Relaxed structures: Au2Al

In Au2Al, one Al atom in 16 was replaced by Ge or Sn. All runs used one cell of 48 atoms, in which the atoms and the lattice relaxed.

Au2Al (I4/mmm), relaxed in r2SCAN+SOC:
{"group": "I4/mmm", "cell": {"a": 3.332, "c": 8.784}, "sites": [["Al", "2a", 0, 0, 0], ["Au", "4e", 0, 0, 0.3439]]}

Au2Al (I4/mmm), relaxed in HSE03:
{"group": "I4/mmm", "cell": {"a": 3.325, "c": 8.916}, "sites": [["Al", "2a", 0, 0, 0], ["Au", "4e", 0, 0, 0.3446]]}

Ge substituting for Al in Au2Al (I4/mmm), 1 in 16, relaxed in r2SCAN:
{"group": "I4/mmm", "cell": {"a": 9.5, "c": 17.545}, "sites": [["Al", "2b", 0, 0, 0.5], ["Al", "4c", 0, 0.5, 0], ["Al", "8h", 0.2489, 0.2489, 0.5], ["Al", "16n", 0, 0.2496, 0.2501], ["Au", "4e", 0, 0, 0.1711], ["Au", "4e", 0, 0, 0.328], ["Au", "8g", 0, 0.5, 0.1725], ["Au", "16m", 0.2491, 0.2491, 0.1716], ["Au", "16n", 0, 0.249, 0.4214], ["Au", "16n", 0, 0.257, 0.0789], ["Ge", "2a", 0, 0, 0]]}

Ge substituting for Al in Au2Al (I4/mmm), 1 in 16, relaxed in PBEsol:
{"group": "I4/mmm", "cell": {"a": 9.457, "c": 17.426}, "sites": [["Al", "2b", 0, 0, 0.5], ["Al", "4c", 0, 0.5, 0], ["Al", "8h", 0.2495, 0.2495, 0.5], ["Al", "16n", 0, 0.2496, 0.2502], ["Au", "4e", 0, 0, 0.1708], ["Au", "4e", 0, 0, 0.3284], ["Au", "8g", 0, 0.5, 0.1721], ["Au", "16m", 0.2492, 0.2492, 0.1712], ["Au", "16n", 0, 0.2492, 0.4211], ["Au", "16n", 0, 0.2562, 0.0793], ["Ge", "2a", 0, 0, 0]]}

Ge substituting for Al in Au2Al (I4/mmm), 1 in 16, relaxed in r2SCAN+SOC:
{"group": "I4/mmm", "cell": {"a": 9.496, "c": 17.426}, "sites": [["Al", "2b", 0, 0, 0.5], ["Al", "4c", 0, 0.5, 0], ["Al", "8h", 0.2487, 0.2487, 0.5], ["Al", "16n", 0, 0.2496, 0.2502], ["Au", "4e", 0, 0, 0.1711], ["Au", "4e", 0, 0, 0.3282], ["Au", "8g", 0, 0.5, 0.1723], ["Au", "16m", 0.249, 0.249, 0.1714], ["Au", "16n", 0, 0.249, 0.4212], ["Au", "16n", 0, 0.2567, 0.079], ["Ge", "2a", 0, 0, 0]]}

Ge substituting for Al in Au2Al (I4/mmm), 1 in 16, relaxed in HSE06:
{"group": "I4/mmm", "cell": {"a": 9.453, "c": 17.72}, "sites": [["Al", "2b", 0, 0, 0.5], ["Al", "4c", 0, 0.5, 0], ["Al", "8h", 0.2495, 0.2495, 0.5], ["Al", "16n", 0, 0.2496, 0.25], ["Au", "4e", 0, 0, 0.1711], ["Au", "4e", 0, 0, 0.3274], ["Au", "8g", 0, 0.5, 0.1729], ["Au", "16m", 0.2494, 0.2494, 0.1719], ["Au", "16n", 0, 0.2489, 0.4218], ["Au", "16n", 0, 0.257, 0.0786], ["Ge", "2a", 0, 0, 0]]}

Sn substituting for Al in Au2Al (I4/mmm), 1 in 16, relaxed in r2SCAN:
{"group": "I4/mmm", "cell": {"a": 9.534, "c": 17.524}, "sites": [["Al", "2b", 0, 0, 0.5], ["Al", "4c", 0, 0.5, 0], ["Al", "8h", 0.2465, 0.2465, 0.5], ["Al", "16n", 0, 0.2497, 0.25], ["Au", "4e", 0, 0, 0.1707], ["Au", "4e", 0, 0, 0.3276], ["Au", "8g", 0, 0.5, 0.173], ["Au", "16m", 0.2494, 0.2494, 0.1716], ["Au", "16n", 0, 0.2487, 0.4211], ["Au", "16n", 0, 0.2613, 0.0795], ["Sn", "2a", 0, 0, 0]]}

Sn substituting for Al in Au2Al (I4/mmm), 1 in 16, relaxed in PBEsol:
{"group": "I4/mmm", "cell": {"a": 9.493, "c": 17.403}, "sites": [["Al", "2b", 0, 0, 0.5], ["Al", "4c", 0, 0.5, 0], ["Al", "8h", 0.2471, 0.2471, 0.5], ["Al", "16n", 0, 0.2497, 0.2502], ["Au", "4e", 0, 0, 0.1706], ["Au", "4e", 0, 0, 0.3282], ["Au", "8g", 0, 0.5, 0.1726], ["Au", "16m", 0.2493, 0.2493, 0.1712], ["Au", "16n", 0, 0.2491, 0.4208], ["Au", "16n", 0, 0.2606, 0.0799], ["Sn", "2a", 0, 0, 0]]}

Sn substituting for Al in Au2Al (I4/mmm), 1 in 16, relaxed in r2SCAN+SOC:
{"group": "I4/mmm", "cell": {"a": 9.53, "c": 17.406}, "sites": [["Al", "2b", 0, 0, 0.5], ["Al", "4c", 0, 0.5, 0], ["Al", "8h", 0.2464, 0.2464, 0.5], ["Al", "16n", 0, 0.2497, 0.2499], ["Au", "4e", 0, 0, 0.1707], ["Au", "4e", 0, 0, 0.3278], ["Au", "8g", 0, 0.5, 0.1727], ["Au", "16m", 0.2494, 0.2494, 0.1714], ["Au", "16n", 0, 0.2488, 0.421], ["Au", "16n", 0, 0.2611, 0.0796], ["Sn", "2a", 0, 0, 0]]}

Sn substituting for Al in Au2Al (I4/mmm), 1 in 16, relaxed in HSE03:
{"group": "I4/mmm", "cell": {"a": 9.501, "c": 17.702}, "sites": [["Al", "2b", 0, 0, 0.5], ["Al", "4c", 0, 0.5, 0], ["Al", "8h", 0.2466, 0.2466, 0.5], ["Al", "16n", 0, 0.2497, 0.2498], ["Au", "4e", 0, 0, 0.1706], ["Au", "4e", 0, 0, 0.327], ["Au", "8g", 0, 0.5, 0.1733], ["Au", "16m", 0.2497, 0.2497, 0.1719], ["Au", "16n", 0, 0.2488, 0.4215], ["Au", "16n", 0, 0.2613, 0.0792], ["Sn", "2a", 0, 0, 0]]}

Sn substituting for Al in Au2Al (I4/mmm), 1 in 16, relaxed in HSE06:
{"group": "I4/mmm", "cell": {"a": 9.484, "c": 17.705}, "sites": [["Al", "2b", 0, 0, 0.5], ["Al", "4c", 0, 0.5, 0], ["Al", "8h", 0.2465, 0.2465, 0.5], ["Al", "16n", 0, 0.2497, 0.2498], ["Au", "4e", 0, 0, 0.1706], ["Au", "4e", 0, 0, 0.3269], ["Au", "8g", 0, 0.5, 0.1734], ["Au", "16m", 0.2497, 0.2497, 0.172], ["Au", "16n", 0, 0.2488, 0.4215], ["Au", "16n", 0, 0.2611, 0.0791], ["Sn", "2a", 0, 0, 0]]}
